Relaxed structures: RbZn2BO3Br2

In RbZn2BO3Br2, one Zn atom in 8 was replaced by Ga or Hg. All runs used one cell of 36 atoms, in which the atoms and the lattice relaxed.

RbZn2BO3Br2 (R32), relaxed in r2SCAN+D3(BJ)-ATM:
{"group": "R32", "cell": {"a": 4.977, "c": 29.193}, "sites": [["B", "3b", 0, 0, 0.5], ["Br", "6c", 0, 0, 0.2724], ["O", "9e", 0, 0.276, 0.5], ["Rb", "3a", 0, 0, 0], ["Zn", "6c", 0, 0, 0.1903]]}

RbZn2BO3Br2 (R32), relaxed in r2SCAN0:
{"group": "R32", "cell": {"a": 4.961, "c": 29.529}, "sites": [["B", "3b", 0, 0, 0.5], ["Br", "6c", 0, 0, 0.2716], ["O", "9e", 0, 0.2757, 0.5], ["Rb", "3a", 0, 0, 0], ["Zn", "6c", 0, 0, 0.1902]]}

Ga substituting for Zn in RbZn2BO3Br2 (R32), 1 in 8, spin-polarized, relaxed in HSE06:
{"group": "R3", "cell": {"a": 9.935, "c": 30.555}, "sites": [["B", "3a", 0, 0, 0.498], ["B", "9b", 0.1654, 0.3346, 0.8326], ["Br", "3a", 0, 0, 0.2871], ["Br", "3a", 0, 0, 0.7326], ["Br", "9b", 0.0071, 0.5028, 0.2695], ["Br", "9b", 0.0089, 0.5027, 0.7288], ["Ga", "3a", 0, 0, 0.1931], ["O", "9b", 0.0003, 0.3606, 0.4994], ["O", "9b", 0.0301, 0.8317, 0.8342], ["O", "9b", 0.1387, 0.1377, 0.4981], ["O", "9b", 0.173, 0.6971, 0.8305], ["Rb", "3a", 0, 0, 0.9956], ["Rb", "9b", 0.1679, 0.8296, 0.3363], ["Zn", "3a", 0, 0, 0.8117], ["Zn", "9b", 0.0008, 0.4998, 0.8074], ["Zn", "9b", 0.0033, 0.5024, 0.1905]]}

Ga substituting for Zn in RbZn2BO3Br2 (R32), 1 in 8, spin-polarized, relaxed in PBEsol:
{"group": "R3", "cell": {"a": 9.942, "c": 29.578}, "sites": [["B", "3a", 0, 0, 0.4984], ["B", "9b", 0.1653, 0.334, 0.8325], ["Br", "3a", 0, 0, 0.2861], ["Br", "3a", 0, 0, 0.7308], ["Br", "9b", 0.0058, 0.5019, 0.2713], ["Br", "9b", 0.0061, 0.5011, 0.7271], ["Ga", "3a", 0, 0, 0.1939], ["O", "9b", 0.0005, 0.3603, 0.4994], ["O", "9b", 0.0292, 0.8322, 0.8343], ["O", "9b", 0.1392, 0.1383, 0.4984], ["O", "9b", 0.1717, 0.6964, 0.8304], ["Rb", "3a", 0, 0, 0.9966], ["Rb", "9b", 0.1677, 0.8294, 0.3361], ["Zn", "3a", 0, 0, 0.8115], ["Zn", "9b", 0.0004, 0.4996, 0.8075], ["Zn", "9b", 0.0027, 0.5021, 0.1907]]}

Ga substituting for Zn in RbZn2BO3Br2 (R32), 1 in 8, spin-polarized, relaxed in r2SCAN:
{"group": "R3", "cell": {"a": 9.911, "c": 30.274}, "sites": [["B", "3a", 0, 0, 0.4978], ["B", "9b", 0.1653, 0.3349, 0.8325], ["Br", "3a", 0, 0, 0.288], ["Br", "3a", 0, 0, 0.733], ["Br", "9b", 0.0084, 0.5032, 0.2696], ["Br", "9b", 0.01, 0.5032, 0.7285], ["Ga", "3a", 0, 0, 0.1933], ["O", "9b", 0.0003, 0.3599, 0.4994], ["O", "9b", 0.0297, 0.8314, 0.8344], ["O", "9b", 0.1393, 0.1382, 0.4978], ["O", "9b", 0.1737, 0.6969, 0.8303], ["Rb", "3a", 0, 0, 0.9951], ["Rb", "9b", 0.1684, 0.829, 0.3366], ["Zn", "3a", 0, 0, 0.8123], ["Zn", "9b", 0.0011, 0.5001, 0.8073], ["Zn", "9b", 0.0037, 0.5026, 0.1905]]}

Ga substituting for Zn in RbZn2BO3Br2 (R32), 1 in 8, spin-polarized, relaxed in r2SCAN+D3(BJ)-ATM:
{"group": "R3", "cell": {"a": 9.893, "c": 30.0}, "sites": [["B", "3a", 0, 0, 0.5025], ["B", "9b", 0.0016, 0.4986, 0.5007], ["Br", "3a", 0, 0, 0.2672], ["Br", "3a", 0, 0, 0.7116], ["Br", "9b", 0.1702, 0.3445, 0.6056], ["Br", "9b", 0.1703, 0.3433, 0.0631], ["Ga", "3a", 0, 0, 0.8064], ["O", "9b", 0.0012, 0.8617, 0.5024], ["O", "9b", 0.0264, 0.3338, 0.834], ["O", "9b", 0.0302, 0.8405, 0.8365], ["O", "9b", 0.1647, 0.6963, 0.8319], ["Rb", "3a", 0, 0, 0.0057], ["Rb", "9b", 0.0063, 0.5048, 0.9964], ["Zn", "3a", 0, 0, 0.1875], ["Zn", "9b", 0.1669, 0.3348, 0.5263], ["Zn", "9b", 0.168, 0.8305, 0.1427]]}

Ga substituting for Zn in RbZn2BO3Br2 (R32), 1 in 8, spin-polarized, relaxed in r2SCAN0:
{"group": "R3", "cell": {"a": 9.851, "c": 30.411}, "sites": [["B", "3a", 0, 0, 0.4978], ["B", "9b", 0.1654, 0.3353, 0.8325], ["Br", "3a", 0, 0, 0.289], ["Br", "3a", 0, 0, 0.7333], ["Br", "9b", 0.0082, 0.5035, 0.2693], ["Br", "9b", 0.0108, 0.5041, 0.7288], ["Ga", "3a", 0, 0, 0.1928], ["O", "9b", 0.0002, 0.3597, 0.4993], ["O", "9b", 0.0299, 0.831, 0.8343], ["O", "9b", 0.1394, 0.1381, 0.4978], ["O", "9b", 0.1745, 0.6969, 0.8302], ["Rb", "3a", 0, 0, 0.995], ["Rb", "9b", 0.1689, 0.8292, 0.3367], ["Zn", "3a", 0, 0, 0.8122], ["Zn", "9b", 0.0011, 0.5001, 0.8071], ["Zn", "9b", 0.0039, 0.5027, 0.1906]]}

Hg substituting for Zn in RbZn2BO3Br2 (R32), 1 in 8, relaxed in HSE06:
{"group": "R3", "cell": {"a": 10.038, "c": 30.095}, "sites": [["B", "3a", 0, 0, 0.502], ["B", "9b", 0.1667, 0.8301, 0.8344], ["Br", "3a", 0, 0, 0.27], ["Br", "3a", 0, 0, 0.7126], ["Br", "9b", 0.1638, 0.3358, 0.6056], ["Br", "9b", 0.167, 0.3389, 0.064], ["Hg", "3a", 0, 0, 0.7956], ["O", "9b", 0.0014, 0.8637, 0.502], ["O", "9b", 0.0289, 0.8266, 0.8351], ["O", "9b", 0.0316, 0.3347, 0.8344], ["O", "9b", 0.1678, 0.6938, 0.8335], ["Rb", "3a", 0, 0, 0.0031], ["Rb", "9b", 0.0123, 0.5095, 0.9969], ["Zn", "3a", 0, 0, 0.1895], ["Zn", "9b", 0.1652, 0.335, 0.5249], ["Zn", "9b", 0.1678, 0.832, 0.145]]}

Hg substituting for Zn in RbZn2BO3Br2 (R32), 1 in 8, relaxed in PBEsol:
{"group": "R3", "cell": {"a": 10.025, "c": 29.242}, "sites": [["B", "3a", 0, 0, 0.5019], ["B", "9b", 0.1668, 0.8304, 0.8346], ["Br", "3a", 0, 0, 0.2712], ["Br", "3a", 0, 0, 0.7098], ["Br", "9b", 0.0005, 0.496, 0.2739], ["Br", "9b", 0.1661, 0.3372, 0.0624], ["Hg", "3a", 0, 0, 0.7947], ["O", "9b", 0.0013, 0.8629, 0.5019], ["O", "9b", 0.0283, 0.8271, 0.8358], ["O", "9b", 0.0307, 0.3346, 0.8345], ["O", "9b", 0.1676, 0.6932, 0.8334], ["Rb", "3a", 0, 0, 0.0019], ["Rb", "9b", 0.0132, 0.51, 0.9972], ["Zn", "3a", 0, 0, 0.1894], ["Zn", "9b", 0.1649, 0.3345, 0.5253], ["Zn", "9b", 0.1679, 0.832, 0.1447]]}

Hg substituting for Zn in RbZn2BO3Br2 (R32), 1 in 8, relaxed in r2SCAN:
{"group": "R3", "cell": {"a": 10.018, "c": 29.787}, "sites": [["B", "3a", 0, 0, 0.5021], ["B", "9b", 0.1667, 0.8303, 0.8346], ["Br", "3a", 0, 0, 0.2696], ["Br", "3a", 0, 0, 0.7111], ["Br", "9b", 0.1625, 0.3343, 0.6061], ["Br", "9b", 0.1664, 0.3387, 0.0637], ["Hg", "3a", 0, 0, 0.795], ["O", "9b", 0.0016, 0.8633, 0.5021], ["O", "9b", 0.0286, 0.8271, 0.8358], ["O", "9b", 0.031, 0.3347, 0.8344], ["O", "9b", 0.1676, 0.6935, 0.8331], ["Rb", "3a", 0, 0, 0.0027], ["Rb", "9b", 0.0135, 0.5106, 0.9969], ["Zn", "3a", 0, 0, 0.1889], ["Zn", "9b", 0.1649, 0.3349, 0.5251], ["Zn", "9b", 0.1681, 0.8318, 0.145]]}

Hg substituting for Zn in RbZn2BO3Br2 (R32), 1 in 8, relaxed in r2SCAN+D3(BJ)-ATM:
{"group": "R3", "cell": {"a": 9.998, "c": 29.518}, "sites": [["B", "3a", 0, 0, 0.5023], ["B", "9b", 0.1667, 0.8305, 0.8346], ["Br", "3a", 0, 0, 0.2698], ["Br", "3a", 0, 0, 0.7102], ["Br", "9b", 0.1622, 0.3347, 0.6069], ["Br", "9b", 0.166, 0.3396, 0.0631], ["Hg", "3a", 0, 0, 0.7945], ["O", "9b", 0.002, 0.8633, 0.5022], ["O", "9b", 0.0286, 0.8277, 0.836], ["O", "9b", 0.0308, 0.3348, 0.8345], ["O", "9b", 0.1675, 0.6935, 0.8328], ["Rb", "3a", 0, 0, 0.0031], ["Rb", "9b", 0.0139, 0.5115, 0.9968], ["Zn", "3a", 0, 0, 0.1886], ["Zn", "9b", 0.165, 0.3353, 0.5254], ["Zn", "9b", 0.1683, 0.8315, 0.1449]]}

Hg substituting for Zn in RbZn2BO3Br2 (R32), 1 in 8, relaxed in r2SCAN0:
{"group": "R3", "cell": {"a": 9.966, "c": 29.837}, "sites": [["B", "3a", 0, 0, 0.4978], ["B", "9b", 0.003, 0.5031, 0.4989], ["Br", "3a", 0, 0, 0.2881], ["Br", "3a", 0, 0, 0.7304], ["Br", "9b", 0.0019, 0.4965, 0.7274], ["Br", "9b", 0.0061, 0.5, 0.2695], ["Hg", "3a", 0, 0, 0.2048], ["O", "9b", 0.0013, 0.3645, 0.4989], ["O", "9b", 0.0269, 0.8343, 0.8335], ["O", "9b", 0.1383, 0.1366, 0.4979], ["O", "9b", 0.1604, 0.6952, 0.8313], ["Rb", "3a", 0, 0, 0.9969], ["Rb", "9b", 0.1694, 0.823, 0.3364], ["Zn", "3a", 0, 0, 0.811], ["Zn", "9b", 0.0019, 0.4985, 0.8083], ["Zn", "9b", 0.0029, 0.5016, 0.1883]]}
